Relaxed structures: CdGa2Te4

In CdGa2Te4, every Te atom was replaced by S or Se. Each began in the structure of CdGa2Te4, and the atoms and the lattice relaxed within its symmetry.

CdGa2Te4 (I-4), relaxed in PBE (VASP):
{"group": "I-4", "cell": {"a": 6.265, "c": 12.007}, "sites": [["Cd", "2a", 0, 0, 0], ["Ga", "2b", 0, 0, 0.5], ["Ga", "2d", 0, 0.5, 0.75], ["Te", "8g", 0.2249, 0.7526, 0.3618]]}

CdGa2Te4 (I-4), relaxed in PBE+D3(BJ) (GPAW):
{"group": "I-4", "cell": {"a": 6.099, "c": 11.824}, "sites": [["Cd", "2a", 0, 0, 0], ["Ga", "2b", 0, 0, 0.5], ["Ga", "2d", 0, 0.5, 0.75], ["Te", "8g", 0.2186, 0.7441, 0.3596]]}

CdGa2Te4 (I-4), relaxed in LDA (CP2K):
{"group": "I-4", "cell": {"a": 6.056, "c": 11.743}, "sites": [["Cd", "2a", 0, 0, 0], ["Ga", "2b", 0, 0, 0.5], ["Ga", "2d", 0, 0.5, 0.75], ["Te", "8g", 0.2192, 0.7455, 0.3599]]}

CdGa2S4 (I-4), relaxed in PBE (VASP):
{"group": "I-4", "cell": {"a": 5.64, "c": 10.356}, "sites": [["Cd", "2a", 0, 0, 0], ["Ga", "2b", 0, 0, 0.5], ["Ga", "2d", 0, 0.5, 0.75], ["S", "8g", 0.2281, 0.2329, 0.6355]]}

CdGa2Se4 (I-4), relaxed in PBE (VASP):
{"group": "I-4", "cell": {"a": 5.869, "c": 10.981}, "sites": [["Cd", "2a", 0, 0, 0], ["Ga", "2b", 0, 0, 0.5], ["Ga", "2d", 0, 0.5, 0.75], ["Se", "8g", 0.2271, 0.7615, 0.3619]]}

CdGa2Se4 (I-4), relaxed in PBE+D3(BJ) (GPAW):
{"group": "I-4", "cell": {"a": 5.735, "c": 10.856}, "sites": [["Cd", "2a", 0, 0, 0], ["Ga", "2b", 0, 0, 0.5], ["Ga", "2d", 0, 0.5, 0.75], ["Se", "8g", 0.2207, 0.7521, 0.3594]]}

CdGa2Se4 (I-4), relaxed in LDA (CP2K):
{"group": "I-4", "cell": {"a": 5.66, "c": 10.731}, "sites": [["Cd", "2a", 0, 0, 0], ["Ga", "2b", 0, 0, 0.5], ["Ga", "2d", 0, 0.5, 0.75], ["Se", "8g", 0.2203, 0.7525, 0.3591]]}
